Relaxed structures: TaMo3C2N2

In TaMo3C2N2, every Mo atom was replaced by Ti, V or W. Each began in the structure of TaMo3C2N2, and the atoms and the lattice relaxed within its symmetry.

TaMo3C2N2 (P3m1), relaxed in PBEsol:
{"group": "P3m1", "cell": {"a": 2.883, "c": 11.396}, "sites": [["C", "1b", "1/3", "2/3", 0.8788], ["C", "1c", "2/3", "1/3", 0.1283], ["Mo", "1a", 0, 0, 0.0016], ["Mo", "1a", 0, 0, 0.249], ["Mo", "1a", 0, 0, 0.4959], ["N", "1b", "1/3", "2/3", 0.3759], ["N", "1c", "2/3", "1/3", 0.6217], ["Ta", "1a", 0, 0, 0.7487]]}

TaMo3C2N2 (P3m1), relaxed in r2SCAN:
{"group": "P3m1", "cell": {"a": 2.905, "c": 11.431}, "sites": [["C", "1b", "1/3", "2/3", 0.8783], ["C", "1c", "2/3", "1/3", 0.1282], ["Mo", "1a", 0, 0, 0.0012], ["Mo", "1a", 0, 0, 0.2484], ["Mo", "1a", 0, 0, 0.4958], ["N", "1b", "1/3", "2/3", 0.376], ["N", "1c", "2/3", "1/3", 0.6231], ["Ta", "1a", 0, 0, 0.7489]]}

TaTi3C2N2 (P3m1), relaxed in r2SCAN:
{"group": "P3m1", "cell": {"a": 3.044, "c": 10.546}, "sites": [["C", "1b", "1/3", "2/3", 0.8735], ["C", "1c", "2/3", "1/3", 0.1294], ["N", "1b", "1/3", "2/3", 0.379], ["N", "1c", "2/3", "1/3", 0.6169], ["Ta", "1a", 0, 0, 0.7497], ["Ti", "1a", 0, 0, 0.006], ["Ti", "1a", 0, 0, 0.2515], ["Ti", "1a", 0, 0, 0.4938]]}

TaV3C2N2 (P3m1), relaxed in r2SCAN:
{"group": "P3m1", "cell": {"a": 2.897, "c": 10.537}, "sites": [["C", "1b", "1/3", "2/3", 0.89], ["C", "1c", "2/3", "1/3", 0.1312], ["N", "1b", "1/3", "2/3", 0.3715], ["N", "1c", "2/3", "1/3", 0.6109], ["Ta", "1a", 0, 0, 0.7502], ["V", "1a", 0, 0, 0.0094], ["V", "1a", 0, 0, 0.2481], ["V", "1a", 0, 0, 0.4888]]}

TaW3C2N2 (P3m1), relaxed in r2SCAN:
{"group": "P3m1", "cell": {"a": 2.894, "c": 11.545}, "sites": [["C", "1b", "1/3", "2/3", 0.8791], ["C", "1c", "2/3", "1/3", 0.1278], ["N", "1b", "1/3", "2/3", 0.3749], ["N", "1c", "2/3", "1/3", 0.621], ["Ta", "1a", 0, 0, 0.7506], ["W", "1a", 0, 0, 0.0013], ["W", "1a", 0, 0, 0.2479], ["W", "1a", 0, 0, 0.4974]]}

TaTi3C2N2 (P3m1), held on the lattice of TaMo3C2N2, relaxed in PBEsol:
{"group": "P3m1", "cell": {"a": 2.883, "c": 11.396}, "sites": [["C", "1b", "1/3", "2/3", 0.8811], ["C", "1c", "2/3", "1/3", 0.1302], ["N", "1b", "1/3", "2/3", 0.3731], ["N", "1c", "2/3", "1/3", 0.6149], ["Ta", "1a", 0, 0, 0.7492], ["Ti", "1a", 0, 0, 0.006], ["Ti", "1a", 0, 0, 0.252], ["Ti", "1a", 0, 0, 0.4934]]}

TaTi3C2N2 (P3m1), held on the lattice of TaMo3C2N2, relaxed in r2SCAN:
{"group": "P3m1", "cell": {"a": 2.905, "c": 11.431}, "sites": [["C", "1b", "1/3", "2/3", 0.8803], ["C", "1c", "2/3", "1/3", 0.1306], ["N", "1b", "1/3", "2/3", 0.3745], ["N", "1c", "2/3", "1/3", 0.6136], ["Ta", "1a", 0, 0, 0.7505], ["Ti", "1a", 0, 0, 0.0059], ["Ti", "1a", 0, 0, 0.251], ["Ti", "1a", 0, 0, 0.4936]]}
